Relaxed structures: Pd9AgBi2

In Pd9AgBi2, one Pd atom in 18 (site 2 of 4) was replaced by Co, Zn or Au. All runs used one cell of 24 atoms, in which the atoms and the lattice relaxed.

Co substituting for Pd (site 2 of 4) in Pd9AgBi2 (P4/mmm), 1 in 18, spin-polarized, relaxed in r2SCAN:
{"group": "Fmmm", "cell": {"a": 8.048, "b": 8.124, "c": 24.326}, "sites": [["Ag", "8c", 0, 0.25, 0.25], ["Bi", "16m", 0, 0.2464, 0.0899], ["Co", "4b", 0, 0, 0.5], ["Pd", "4a", 0, 0, 0], ["Pd", "8d", 0.25, 0, 0.25], ["Pd", "8e", 0.25, 0.25, 0], ["Pd", "8i", 0, 0, 0.1694], ["Pd", "8i", 0, 0, 0.3305], ["Pd", "16j", 0.25, 0.25, 0.1693], ["Pd", "16n", 0.2421, 0, 0.4197]]}

Co substituting for Pd (site 2 of 4) in Pd9AgBi2 (P4/mmm), 1 in 18, spin-polarized, relaxed in PBEsol:
{"group": "Fmmm", "cell": {"a": 8.023, "b": 8.04, "c": 23.906}, "sites": [["Ag", "8c", 0, 0.25, 0.25], ["Bi", "16m", 0, 0.2495, 0.4121], ["Co", "4b", 0, 0, 0.5], ["Pd", "4a", 0, 0, 0], ["Pd", "8d", 0.25, 0, 0.25], ["Pd", "8e", 0.25, 0.25, 0], ["Pd", "8i", 0, 0, 0.1686], ["Pd", "8i", 0, 0, 0.3303], ["Pd", "16j", 0.25, 0.25, 0.1693], ["Pd", "16n", 0.2444, 0, 0.4193]]}

Zn substituting for Pd (site 2 of 4) in Pd9AgBi2 (P4/mmm), 1 in 18, relaxed in r2SCAN:
{"group": "Fmmm", "cell": {"a": 7.959, "b": 8.218, "c": 24.499}, "sites": [["Ag", "8c", 0, 0.25, 0.25], ["Bi", "16m", 0, 0.2348, 0.092], ["Pd", "4a", 0, 0, 0], ["Pd", "8d", 0.25, 0, 0.25], ["Pd", "8e", 0.25, 0.25, 0], ["Pd", "8i", 0, 0, 0.1708], ["Pd", "8i", 0, 0, 0.33], ["Pd", "16j", 0.25, 0.25, 0.1697], ["Pd", "16n", 0.227, 0, 0.4215], ["Zn", "4b", 0, 0, 0.5]]}

Zn substituting for Pd (site 2 of 4) in Pd9AgBi2 (P4/mmm), 1 in 18, relaxed in PBEsol:
{"group": "Fmmm", "cell": {"a": 7.904, "b": 8.132, "c": 24.27}, "sites": [["Ag", "8c", 0, 0.25, 0.25], ["Bi", "16m", 0, 0.2356, 0.0916], ["Pd", "4a", 0, 0, 0], ["Pd", "8d", 0.25, 0, 0.25], ["Pd", "8e", 0.25, 0.25, 0], ["Pd", "8i", 0, 0, 0.171], ["Pd", "8i", 0, 0, 0.3299], ["Pd", "16j", 0.25, 0.25, 0.1699], ["Pd", "16n", 0.2297, 0, 0.4208], ["Zn", "4b", 0, 0, 0.5]]}

Au substituting for Pd (site 2 of 4) in Pd9AgBi2 (P4/mmm), 1 in 18, relaxed in r2SCAN:
{"group": "Fmmm", "cell": {"a": 8.049, "b": 8.155, "c": 24.577}, "sites": [["Ag", "8c", 0, 0.25, 0.25], ["Au", "4b", 0, 0, 0.5], ["Bi", "16m", 0, 0.2423, 0.0924], ["Pd", "4a", 0, 0, 0], ["Pd", "8d", 0.25, 0, 0.25], ["Pd", "8e", 0.25, 0.25, 0], ["Pd", "8i", 0, 0, 0.1712], ["Pd", "8i", 0, 0, 0.3303], ["Pd", "16j", 0.25, 0.25, 0.1704], ["Pd", "16n", 0.2459, 0, 0.4181]]}

Au substituting for Pd (site 2 of 4) in Pd9AgBi2 (P4/mmm), 1 in 18, relaxed in PBEsol:
{"group": "Fmmm", "cell": {"a": 7.984, "b": 8.084, "c": 24.323}, "sites": [["Ag", "8c", 0, 0.25, 0.25], ["Au", "4b", 0, 0, 0.5], ["Bi", "16m", 0, 0.2427, 0.0918], ["Pd", "4a", 0, 0, 0], ["Pd", "8d", 0.25, 0, 0.25], ["Pd", "8e", 0.25, 0.25, 0], ["Pd", "8i", 0, 0, 0.1713], ["Pd", "8i", 0, 0, 0.33], ["Pd", "16j", 0.25, 0.25, 0.1706], ["Pd", "16n", 0.2459, 0, 0.4178]]}
